Relaxed structures: Pb

Films of Pb with (0001) faces were cut to different thicknesses. Each has the bulk's composition, and bare surfaces. The in-plane lattice was held at the bulk's, and all atoms relaxed.

Pb (P63/mmc), relaxed in WC (SIESTA):
{"group": "P6_3/mmc", "cell": {"a": 3.502, "c": 5.77}, "sites": [["Pb", "2c", "1/3", "2/3", 0.25]]}

The (0001) surface of Pb (P63/mmc), 5.8 Å film, relaxed in PBE (Quantum ESPRESSO):
2
Lattice="3.5386 0 0 -1.7693 3.0645 0 0 0 15.9172" pbc="T T F"
Pb 0 2.043 6.631
Pb 1.769 1.021 9.286

The (0001) surface of Pb (P63/mmc), 5.8 Å film, relaxed in LDA (GPAW):
2
Lattice="3.4252 0 0 -1.7126 2.9663 0 0 0 15.9172" pbc="T T F"
Pb 0 1.978 6.663
Pb 1.713 0.989 9.254

The (0001) surface of Pb (P63/mmc), 5.8 Å film, relaxed in WC (SIESTA):
2
Lattice="3.5024 0 0 -1.7512 3.0332 0 0 0 15.9172" pbc="T T F"
Pb 0 2.022 6.636
Pb 1.751 1.011 9.281

The (0001) surface of Pb (P63/mmc), 8.8 Å film, relaxed in PBE (Quantum ESPRESSO):
3
Lattice="3.5386 0 0 -1.7693 3.0645 0 0 0 18.8345" pbc="T T F"
Pb 0 2.043 6.498
Pb 1.769 1.021 9.417
Pb 0 2.043 12.337

The (0001) surface of Pb (P63/mmc), 8.8 Å film, relaxed in WC (SIESTA):
3
Lattice="3.5024 0 0 -1.7512 3.0332 0 0 0 18.8345" pbc="T T F"
Pb 0 2.022 6.544
Pb 1.751 1.011 9.417
Pb 0 2.022 12.291

The (0001) surface of Pb (P63/mmc), 11.7 Å film, relaxed in PBE (Quantum ESPRESSO):
4
Lattice="3.5386 0 0 -1.7693 3.0645 0 0 0 21.7517" pbc="T T F"
Pb 0 2.043 6.514
Pb 1.769 1.021 9.291
Pb 0 2.043 12.46
Pb 1.769 1.021 15.237

The (0001) surface of Pb (P63/mmc), 11.7 Å film, relaxed in WC (SIESTA):
4
Lattice="3.5024 0 0 -1.7512 3.0332 0 0 0 21.7517" pbc="T T F"
Pb 0 2.022 6.584
Pb 1.751 1.011 9.356
Pb 0 2.022 12.396
Pb 1.751 1.011 15.168

The (0001) surface of Pb (P63/mmc), 14.6 Å film, relaxed in PBE (Quantum ESPRESSO):
5
Lattice="3.5386 0 0 -1.7693 3.0645 0 0 0 24.6689" pbc="T T F"
Pb 0 2.043 6.556
Pb 1.769 1.021 9.33
Pb 0 2.043 12.334
Pb 1.769 1.021 15.339
Pb 0 2.043 18.113

The (0001) surface of Pb (P63/mmc), 14.6 Å film, relaxed in LDA (GPAW):
5
Lattice="3.4252 0 0 -1.7126 2.9663 0 0 0 24.6689" pbc="T T F"
Pb 0 1.978 6.774
Pb 1.713 0.989 9.468
Pb 0 1.978 12.334
Pb 1.713 0.989 15.201
Pb 0 1.978 17.895

The (0001) surface of Pb (P63/mmc), 14.6 Å film, relaxed in WC (SIESTA):
5
Lattice="3.5024 0 0 -1.7512 3.0332 0 0 0 24.6689" pbc="T T F"
Pb 0 2.022 6.649
Pb 1.751 1.011 9.4
Pb 0 2.022 12.334
Pb 1.751 1.011 15.269
Pb 0 2.022 18.02
